Relaxed structures: Y4Co4Ga

One point defect at a time was put into Y4Co4Ga: Co vacancy (10-fold site); Y vacancy (14-fold site); Co interstitial. The perfect cell has 27 atoms. Its lattice was held, and the atoms relaxed.

A neutral Co vacancy (10-fold site) in Y4Co4Ga (C2/m), 27-atom cell, relaxed in PBEsol:
26
Lattice="5.01 -6.0182 -0.1335 -5.01 -6.0182 0.1335 2.8524 0 -8.2667" pbc="T T T"
Ga -2.15 -6.018 -8.104
Co 2.067 -9.983 -7.072
Co 2.067 -2.053 -7.072
Y 4.977 -6.018 -7.02
Y -0.097 -8.028 -6.848
Y -0.097 -4.008 -6.848
Co 0.817 -10.027 -5.103
Y 2.807 -8.018 -5.113
Y 2.807 -4.018 -5.113
Co 0.817 -2.009 -5.103
Y -2.176 -6.018 -4.964
Co 0.693 -6.018 -4.993
Y 4.991 -6.018 -3.3
Co 1.999 -10.043 -3.167
Y -0.011 -8.016 -3.167
Co 2.029 -6.018 -3.175
Y -0.011 -4.02 -3.167
Co 1.999 -1.993 -3.167
Y 2.94 -8.047 -1.393
Y 2.94 -3.989 -1.393
Co 0.842 -10.097 -1.217
Y -2.051 -6.018 -1.241
Co 0.842 -6.018 -1.209
Co 0.842 -1.939 -1.217
Ga 0.062 -8.065 -0.053
Ga 0.062 -3.972 -0.053

A neutral Co vacancy (10-fold site) in Y4Co4Ga (C2/m), 27-atom cell, relaxed in r2SCAN:
26
Lattice="5.047 -6.1189 -0.1382 -5.047 -6.1189 0.1382 2.8788 0 -8.356" pbc="T T T"
Ga -2.147 -6.119 -8.195
Co 2.093 -10.145 -7.135
Y 5.028 -6.119 -7.107
Co 2.093 -2.093 -7.135
Y -0.101 -8.169 -6.928
Y -0.101 -4.069 -6.928
Co 0.88 -10.201 -5.163
Y 2.823 -8.142 -5.185
Y 2.823 -4.096 -5.185
Co 0.88 -2.037 -5.163
Y -2.178 -6.119 -5.023
Co 0.717 -6.119 -5.011
Y 5.02 -6.119 -3.335
Co 1.969 -10.214 -3.19
Y -0.019 -8.158 -3.198
Co 1.975 -6.119 -3.172
Y -0.019 -4.08 -3.198
Co 1.969 -2.024 -3.19
Y 2.967 -8.183 -1.401
Y 2.967 -4.055 -1.401
Co 0.855 -10.273 -1.25
Co 0.855 -1.965 -1.25
Y -2.055 -6.119 -1.247
Co 0.846 -6.119 -1.229
Ga 0.076 -8.225 -0.067
Ga 0.076 -4.013 -0.067

A neutral Y vacancy (14-fold site) in Y4Co4Ga (C2/m), 27-atom cell, spin-polarized, relaxed in PBEsol:
26
Lattice="5.01 -6.0182 -0.1335 -5.01 -6.0182 0.1335 2.8524 0 -8.2667" pbc="T T T"
Ga 2.889 -8.012 -8.235
Ga 2.889 -4.024 -8.235
Co 2.071 -10.017 -7.079
Co 2.071 -2.019 -7.079
Y 0.021 -7.895 -7.007
Co 2.234 -6.018 -7.023
Y 4.962 -6.018 -6.973
Y 0.021 -4.142 -7.007
Co 0.899 -9.963 -5.154
Co 0.899 -2.073 -5.154
Y 2.876 -8.009 -5.091
Co 0.824 -6.018 -5.061
Y 2.876 -4.027 -5.091
Y -2.173 -6.018 -5.04
Co 1.837 -9.902 -3.174
Co 2.008 -6.018 -3.162
Y 5.163 -6.018 -3.216
Co 1.837 -2.134 -3.174
Y -0.102 -7.915 -3.058
Y -0.102 -4.121 -3.058
Y 2.896 -7.961 -1.421
Y 2.896 -4.075 -1.421
Co 0.697 -9.962 -1.217
Co 0.697 -2.074 -1.217
Co 0.848 -6.018 -1.096
Ga 4.996 -6.018 -0.163

A neutral Y vacancy (14-fold site) in Y4Co4Ga (C2/m), 27-atom cell, spin-polarized, relaxed in r2SCAN (doubtful):
26
Lattice="5.047 -6.1189 -0.1382 -5.047 -6.1189 0.1382 2.8788 0 -8.356" pbc="T T T"
Ga 2.95 -8.15 -8.29
Ga 2.95 -4.088 -8.29
Co 2.154 -10.174 -7.231
Co 2.154 -2.064 -7.231
Y 0.121 -8.029 -7.136
Co 2.289 -6.119 -7.134
Y 0.121 -4.209 -7.136
Y 5.086 -6.119 -7.035
Co 1.004 -10.125 -5.248
Y 2.938 -8.141 -5.158
Co 0.967 -6.119 -5.245
Y 2.938 -4.096 -5.158
Co 1.004 -2.113 -5.248
Y -2.136 -6.119 -5.144
Co 1.792 -10.011 -3.165
Y 5.319 -6.119 -3.187
Co 1.792 -2.227 -3.165
Y -0.174 -8.094 -3.053
Co 1.747 -6.119 -3.123
Y -0.174 -4.144 -3.053
Y 2.836 -8.04 -1.457
Y 2.836 -4.198 -1.457
Co 0.605 -10.123 -1.142
Co 0.702 -6.119 -1.062
Co 0.605 -2.115 -1.142
Ga 5.025 -6.119 -0.159

A neutral Co interstitial in Y4Co4Ga (C2/m), 27-atom cell, relaxed in PBEsol:
28
Lattice="5.01 -6.0182 -0.1335 -5.01 -6.0182 0.1335 2.8524 0 -8.2667" pbc="T T T"
Ga 2.941 -8.032 -8.22
Ga -2.069 -6.01 -8.087
Ga 3.115 -4.012 -8.039
Co 2.161 -10.03 -7.06
Co 2.135 -6.014 -7.053
Co 2.135 -2.011 -7.053
Y 5.01 -6.022 -6.886
Y 0.033 -4.012 -6.855
Y 0 -8.021 -6.753
Co 0.939 -10.03 -5.142
Y 2.93 -8.002 -5.08
Co 0.903 -6.039 -5.092
Co 0.903 -1.985 -5.092
Y 2.905 -4.012 -5.031
Y -2.08 -6.041 -4.947
Co 2.088 -10.03 -3.203
Co 2.026 -5.948 -3.191
Y 5.127 -5.943 -3.245
Co 2.026 -2.076 -3.191
Y 0.117 -8.1 -3.111
Y 0.008 -4.012 -3.113
Y 2.905 -7.67 -1.383
Y 2.931 -4.012 -1.338
Y -2.105 -6.372 -1.25
Co 0.929 -10.03 -1.113
Co 0.714 -5.954 -1.14
Co -1.663 -4.012 -1.061
Co 0.714 -2.07 -1.14

A neutral Co interstitial in Y4Co4Ga (C2/m), 27-atom cell, relaxed in r2SCAN:
28
Lattice="5.047 -6.1189 -0.1382 -5.047 -6.1189 0.1382 2.8788 0 -8.356" pbc="T T T"
Ga 2.963 -8.167 -8.301
Ga -2.084 -6.11 -8.162
Ga 3.081 -4.079 -8.166
Co 2.205 -10.198 -7.13
Co 2.16 -6.117 -7.107
Co 2.16 -2.042 -7.107
Y 5.036 -6.107 -6.963
Y 0.043 -4.079 -6.935
Y -0.011 -8.171 -6.825
Co 1.005 -10.198 -5.224
Co 0.974 -6.144 -5.163
Co 0.974 -2.015 -5.163
Y 2.967 -8.138 -5.139
Y 2.933 -4.079 -5.089
Y -2.08 -6.14 -5
Co 2.074 -10.198 -3.258
Y 5.177 -6.032 -3.264
Co 2 -6.058 -3.222
Co 2 -2.101 -3.222
Y 0.13 -8.246 -3.126
Y 0.019 -4.079 -3.125
Y 2.933 -7.799 -1.381
Y 2.949 -4.079 -1.34
Y -2.114 -6.479 -1.243
Co 0.916 -10.198 -1.124
Co 0.73 -6.061 -1.147
Co -1.735 -4.079 -1.126
Co 0.73 -2.097 -1.147
